Relaxed structures: PtSe2

In strained PtSe2, one Se atom in 18 was replaced by P, Cl or Br. All runs used one cell of 27 atoms, in which the atoms and the lattice normal to the strained plane relaxed.

PtSe2 (P-3m1), under -1.5% of biaxial strain in the (0001) plane, relaxed in PBE+D3(BJ) (VASP):
{"group": "P-3m1", "cell": {"a": 3.715, "c": 4.934}, "sites": [["Pt", "1a", 0, 0, 0], ["Se", "2d", "1/3", "2/3", 0.2662]]}

P substituting for Se in PtSe2 (P-3m1), under -1.5% of biaxial strain in the (0001) plane, 1 in 18, relaxed in PBE+D3(BJ) (VASP):
{"group": "R3m", "cell": {"a": 11.145, "c": 14.611}, "sites": [["P", "3a", 0, 0, 0.364], ["Pt", "9b", 0.2189, 0.1094, 0.4423], ["Pt", "9b", 0.2218, 0.1109, 0.1116], ["Pt", "9b", 0.2221, 0.4441, 0.4437], ["Se", "3a", 0, 0, 0.0224], ["Se", "3a", 0, 0, 0.6879], ["Se", "9b", 0.1089, 0.2177, 0.2031], ["Se", "9b", 0.1103, 0.2205, 0.5321], ["Se", "9b", 0.1109, 0.2218, 0.8667], ["Se", "18c", 0.0011, 0.3339, 0.0212]]}

Cl substituting for Se in PtSe2 (P-3m1), under -1.5% of biaxial strain in the (0001) plane, 1 in 18, relaxed in PBE+D3(BJ) (VASP):
{"group": "R3m", "cell": {"a": 11.145, "c": 14.899}, "sites": [["Cl", "3a", 0, 0, 0.3517], ["Pt", "9b", 0.2209, 0.4418, 0.1124], ["Pt", "9b", 0.2219, 0.1109, 0.1114], ["Pt", "9b", 0.2221, 0.111, 0.7777], ["Se", "3a", 0, 0, 0.022], ["Se", "3a", 0, 0, 0.6888], ["Se", "9b", 0.1096, 0.5548, 0.8652], ["Se", "9b", 0.1108, 0.2215, 0.8661], ["Se", "9b", 0.111, 0.5555, 0.1999], ["Se", "18c", 0.0008, 0.3338, 0.0232]]}

Br substituting for Se in PtSe2 (P-3m1), under -1.5% of biaxial strain in the (0001) plane, 1 in 18, relaxed in PBE+D3(BJ) (VASP):
{"group": "R3m", "cell": {"a": 11.145, "c": 15.015}, "sites": [["Br", "3a", 0, 0, 0.3444], ["Pt", "9b", 0.2206, 0.4411, 0.112], ["Pt", "9b", 0.2218, 0.1109, 0.1122], ["Pt", "9b", 0.222, 0.111, 0.7779], ["Se", "3a", 0, 0, 0.0235], ["Se", "3a", 0, 0, 0.6897], ["Se", "9b", 0.1096, 0.5548, 0.8657], ["Se", "9b", 0.1107, 0.2214, 0.866], ["Se", "9b", 0.1109, 0.2218, 0.5321], ["Se", "18c", 0.0006, 0.3337, 0.6907]]}
